Trigonal LiAgTa2O6 from first principles

LiAgTa2O6 was derived from AgTaO3 (R3c) by replacing 50% of the Ag by Li in an ordered pattern.

Method
We optimised the atoms and lattice with plane-wave PBEsol in VASP, keeping the symmetry. We then ran the hybrid HSE06 (our DFT code) on the result. For comparison we relaxed it with the machine-learned potential SevenNet-l3i5.

Computing times, on virtual CPUs of a shared Intel Xeon (Granite Rapids) server
Method | k-points | One run
PBEsol (VASP) | 5×5×5 | not given
r2SCAN (our DFT code) | 5×5×5 | 1.9 min on 1 CPU
HSE06 (our DFT code) | 3×3×3 | 58 s on 1 CPU
SevenNet-l3i5 | n/a | under 1 s on 1 CPU
One run is the wall time to compute the 10-atom cell from scratch, at fixed geometry with those k-points, plus any analysis of its bands, orbitals and charges, which differs between methods.

A machine-learned potential finds that this structure, once disturbed, distorts and gains at least 7 meV per atom. The HSE06 k-mesh misses a band edge, which was reached by a step of 0.19 eV along the PBEsol bands.

Structure
The crystal is trigonal (R32). Its primitive cell in JSON:
{"lattice_angstrom": [[2.6746, 1.5442, 4.596], [-2.6746, 1.5442, 4.596], [0.0, -3.0883, 4.596]], "species": ["O", "O", "O", "O", "O", "O", "Li", "Ag", "Ta", "Ta"], "fractional": [[0.3599, 0.1392, 0.7496], [0.1392, 0.7496, 0.3599], [0.7496, 0.3599, 0.1392], [0.8241, 0.2496, 0.675], [0.675, 0.8241, 0.2496], [0.2496, 0.675, 0.8241], [0.7496, 0.7496, 0.7496], [0.2496, 0.2496, 0.2496], [0.0016, 0.0016, 0.0016], [0.4975, 0.4975, 0.4975]]}

Properties
Band gap (eV): PBEsol gives 1.91, HSE06 gives 3.43
Formation energy (eV/atom): PBEsol gives −2.396, SevenNet-l3i5 gives −2.324
Volume per atom (Å³): PBEsol gives 11.39, SevenNet-l3i5 gives 11.79
Bulk modulus (GPa): PBEsol gives 165, SevenNet-l3i5 gives 144

In PBEsol the gap is nearly direct; the valence edge is mainly Ag d and O p; the conduction edge is mainly Ta d.

Stability
At 0 K, PBEsol finds it unstable, with imaginary vibration at the zone centre (down to 142i cm⁻¹).